Relaxed structures: Ca3CdO4

In Ca3CdO4, every Cd atom was replaced by Mg, Mn, Zn or Hg. Each began in the structure of Ca3CdO4, and the atoms and the lattice relaxed within its symmetry.

Ca3MgO4 (P4/mmm), relaxed in PBEsol:
{"group": "P4/mmm", "cell": {"a": 3.308, "c": 9.259}, "sites": [["Ca", "1b", 0, 0, 0.5], ["Ca", "2h", 0.5, 0.5, 0.2402], ["Mg", "1a", 0, 0, 0], ["O", "1c", 0.5, 0.5, 0], ["O", "1d", 0.5, 0.5, 0.5], ["O", "2g", 0, 0, 0.2344]]}

Ca3ZnO4 (P4/mmm), held on the lattice of Ca3CdO4, relaxed in PBEsol:
{"group": "P4/mmm", "cell": {"a": 3.361, "c": 9.454}, "sites": [["Ca", "1b", 0, 0, 0.5], ["Ca", "2h", 0.5, 0.5, 0.2342], ["O", "1c", 0.5, 0.5, 0], ["O", "1d", 0.5, 0.5, 0.5], ["O", "2g", 0, 0, 0.232], ["Zn", "1a", 0, 0, 0]]}
